Relaxed structures: Hf3N4

In Hf3N4, one Hf atom in 24 was replaced by Ag or Lu. All runs used one cell of 56 atoms, in which the atoms and the lattice relaxed.

Hf3N4 (I-43d), relaxed in SOGGA11 (VASP):
{"group": "I-43d", "cell": {"a": 6.669}, "sites": [["Hf", "12a", 0, 0.25, 0.375], ["N", "16c", 0.0693, 0.0693, 0.0693]]}

Hf3N4 (I-43d), relaxed in r2SCAN+D3(BJ) (our DFT code):
{"group": "I-43d", "cell": {"a": 6.682}, "sites": [["Hf", "12a", 0, 0.25, 0.375], ["N", "16c", 0.066, 0.066, 0.066]]}

Ag substituting for Hf in Hf3N4 (I-43d), 1 in 24, relaxed in r2SCAN (our DFT code):
{"group": "I-4", "cell": {"a": 9.503, "c": 13.46}, "sites": [["Ag", "2d", 0, 0.5, 0.75], ["Hf", "2a", 0, 0, 0], ["Hf", "2b", 0, 0, 0.5], ["Hf", "2c", 0, 0.5, 0.25], ["Hf", "8g", 0.0556, 0.8063, 0.8105], ["Hf", "8g", 0.0585, 0.8117, 0.3128], ["Hf", "8g", 0.0622, 0.3205, 0.565], ["Hf", "8g", 0.0629, 0.3077, 0.0662], ["Hf", "8g", 0.2494, 0.7504, 0.6222], ["N", "8g", 0.0594, 0.8731, 0.1548], ["N", "8g", 0.0594, 0.3741, 0.4057], ["N", "8g", 0.0601, 0.8733, 0.6549], ["N", "8g", 0.064, 0.3687, 0.9149], ["N", "8g", 0.1229, 0.8106, 0.9677], ["N", "8g", 0.1278, 0.312, 0.2218], ["N", "8g", 0.1295, 0.8151, 0.4663], ["N", "8g", 0.1296, 0.3104, 0.726]]}

Ag substituting for Hf in Hf3N4 (I-43d), 1 in 24, relaxed in PBEsol (our DFT code):
{"group": "I-4", "cell": {"a": 9.415, "c": 13.369}, "sites": [["Ag", "2d", 0, 0.5, 0.75], ["Hf", "2a", 0, 0, 0], ["Hf", "2b", 0, 0, 0.5], ["Hf", "2c", 0, 0.5, 0.25], ["Hf", "8g", 0.0575, 0.8074, 0.8109], ["Hf", "8g", 0.0592, 0.8124, 0.3128], ["Hf", "8g", 0.0618, 0.32, 0.5652], ["Hf", "8g", 0.0633, 0.3087, 0.0659], ["Hf", "8g", 0.2497, 0.2499, 0.378], ["N", "8g", 0.0549, 0.3743, 0.4037], ["N", "8g", 0.0549, 0.8736, 0.1529], ["N", "8g", 0.0557, 0.8733, 0.6526], ["N", "8g", 0.0599, 0.3681, 0.9127], ["N", "8g", 0.1233, 0.8065, 0.9705], ["N", "8g", 0.1279, 0.3073, 0.2239], ["N", "8g", 0.1287, 0.8099, 0.4688], ["N", "8g", 0.1304, 0.3064, 0.7273]]}

Ag substituting for Hf in Hf3N4 (I-43d), 1 in 24, relaxed in SOGGA11 (VASP):
{"group": "I-4", "cell": {"a": 9.437, "c": 13.401}, "sites": [["Ag", "2d", 0, 0.5, 0.75], ["Hf", "2a", 0, 0, 0], ["Hf", "2b", 0, 0, 0.5], ["Hf", "2c", 0, 0.5, 0.25], ["Hf", "8g", 0.0572, 0.8071, 0.8109], ["Hf", "8g", 0.0593, 0.8125, 0.3126], ["Hf", "8g", 0.0617, 0.3198, 0.5649], ["Hf", "8g", 0.0635, 0.3087, 0.0659], ["Hf", "8g", 0.2496, 0.2498, 0.3778], ["N", "8g", 0.0552, 0.3742, 0.4036], ["N", "8g", 0.0553, 0.8736, 0.153], ["N", "8g", 0.0558, 0.8733, 0.6529], ["N", "8g", 0.0596, 0.368, 0.9126], ["N", "8g", 0.1233, 0.8065, 0.9704], ["N", "8g", 0.1279, 0.3075, 0.2237], ["N", "8g", 0.1286, 0.81, 0.4688], ["N", "8g", 0.1299, 0.3069, 0.7273]]}

Ag substituting for Hf in Hf3N4 (I-43d), 1 in 24, relaxed in r2SCAN+D3(BJ) (our DFT code):
{"group": "I-4", "cell": {"a": 9.465, "c": 13.414}, "sites": [["Ag", "2d", 0, 0.5, 0.75], ["Hf", "2a", 0, 0, 0], ["Hf", "2b", 0, 0, 0.5], ["Hf", "2c", 0, 0.5, 0.25], ["Hf", "8g", 0.0562, 0.8067, 0.8107], ["Hf", "8g", 0.0586, 0.812, 0.3128], ["Hf", "8g", 0.062, 0.3203, 0.565], ["Hf", "8g", 0.0631, 0.308, 0.0661], ["Hf", "8g", 0.2495, 0.7503, 0.6221], ["N", "8g", 0.0583, 0.3741, 0.4052], ["N", "8g", 0.0584, 0.8732, 0.1544], ["N", "8g", 0.059, 0.8732, 0.6544], ["N", "8g", 0.0629, 0.3687, 0.9144], ["N", "8g", 0.1231, 0.8097, 0.9684], ["N", "8g", 0.128, 0.3108, 0.2223], ["N", "8g", 0.1293, 0.8138, 0.4669], ["N", "8g", 0.1295, 0.3099, 0.7263]]}

Lu substituting for Hf in Hf3N4 (I-43d), 1 in 24, relaxed in r2SCAN (our DFT code):
{"group": "I-4", "cell": {"a": 9.501, "c": 13.421}, "sites": [["Hf", "2a", 0, 0, 0], ["Hf", "2b", 0, 0, 0.5], ["Hf", "2d", 0, 0.5, 0.75], ["Hf", "8g", 0.0613, 0.688, 0.5623], ["Hf", "8g", 0.0627, 0.1869, 0.3121], ["Hf", "8g", 0.0627, 0.6879, 0.0635], ["Hf", "8g", 0.0635, 0.1887, 0.8124], ["Hf", "8g", 0.2495, 0.7497, 0.375], ["Lu", "2c", 0, 0.5, 0.25], ["N", "8g", 0.0588, 0.1249, 0.6544], ["N", "8g", 0.0603, 0.6252, 0.9056], ["N", "8g", 0.0609, 0.1243, 0.155], ["N", "8g", 0.0611, 0.6266, 0.4067], ["N", "8g", 0.1229, 0.6893, 0.72], ["N", "8g", 0.1249, 0.1895, 0.97], ["N", "8g", 0.125, 0.1899, 0.4698], ["N", "8g", 0.1293, 0.6976, 0.2198]]}

Lu substituting for Hf in Hf3N4 (I-43d), 1 in 24, relaxed in PBEsol (our DFT code):
{"group": "I-4", "cell": {"a": 9.425, "c": 13.318}, "sites": [["Hf", "2a", 0, 0, 0], ["Hf", "2b", 0, 0, 0.5], ["Hf", "2d", 0, 0.5, 0.75], ["Hf", "8g", 0.0617, 0.688, 0.5625], ["Hf", "8g", 0.0625, 0.1872, 0.3121], ["Hf", "8g", 0.0626, 0.6876, 0.0634], ["Hf", "8g", 0.0629, 0.1884, 0.8125], ["Hf", "8g", 0.2495, 0.7498, 0.375], ["Lu", "2c", 0, 0.5, 0.25], ["N", "8g", 0.055, 0.1249, 0.6525], ["N", "8g", 0.056, 0.6251, 0.9034], ["N", "8g", 0.0565, 0.1245, 0.1529], ["N", "8g", 0.057, 0.6268, 0.4051], ["N", "8g", 0.1234, 0.6936, 0.7222], ["N", "8g", 0.1249, 0.1937, 0.9719], ["N", "8g", 0.125, 0.1939, 0.4719], ["N", "8g", 0.1287, 0.7005, 0.2218]]}

Lu substituting for Hf in Hf3N4 (I-43d), 1 in 24, relaxed in SOGGA11 (VASP):
{"group": "I-4", "cell": {"a": 9.453, "c": 13.356}, "sites": [["Hf", "2a", 0, 0, 0], ["Hf", "2b", 0, 0, 0.5], ["Hf", "2d", 0, 0.5, 0.75], ["Hf", "8g", 0.0617, 0.688, 0.5625], ["Hf", "8g", 0.0625, 0.1868, 0.3122], ["Hf", "8g", 0.0627, 0.6878, 0.0634], ["Hf", "8g", 0.0629, 0.1886, 0.8125], ["Hf", "8g", 0.2495, 0.75, 0.375], ["Lu", "2c", 0, 0.5, 0.25], ["N", "8g", 0.0551, 0.1249, 0.6526], ["N", "8g", 0.0564, 0.6251, 0.9036], ["N", "8g", 0.0571, 0.1245, 0.1531], ["N", "8g", 0.0575, 0.6272, 0.4054], ["N", "8g", 0.123, 0.6931, 0.722], ["N", "8g", 0.1248, 0.1932, 0.9718], ["N", "8g", 0.1251, 0.1935, 0.4717], ["N", "8g", 0.1298, 0.7017, 0.2215]]}

Lu substituting for Hf in Hf3N4 (I-43d), 1 in 24, relaxed in r2SCAN+D3(BJ) (our DFT code):
{"group": "I-4", "cell": {"a": 9.467, "c": 13.375}, "sites": [["Hf", "2a", 0, 0, 0], ["Hf", "2b", 0, 0, 0.5], ["Hf", "2d", 0, 0.5, 0.75], ["Hf", "8g", 0.0615, 0.688, 0.5624], ["Hf", "8g", 0.0626, 0.187, 0.3121], ["Hf", "8g", 0.0627, 0.6877, 0.0635], ["Hf", "8g", 0.0633, 0.1886, 0.8124], ["Hf", "8g", 0.2495, 0.7498, 0.375], ["Lu", "2c", 0, 0.5, 0.25], ["N", "8g", 0.058, 0.1249, 0.654], ["N", "8g", 0.0593, 0.6252, 0.9051], ["N", "8g", 0.06, 0.1244, 0.1545], ["N", "8g", 0.0602, 0.6266, 0.4064], ["N", "8g", 0.123, 0.6902, 0.7205], ["N", "8g", 0.1249, 0.1904, 0.9704], ["N", "8g", 0.125, 0.1907, 0.4703], ["N", "8g", 0.1291, 0.6982, 0.2202]]}
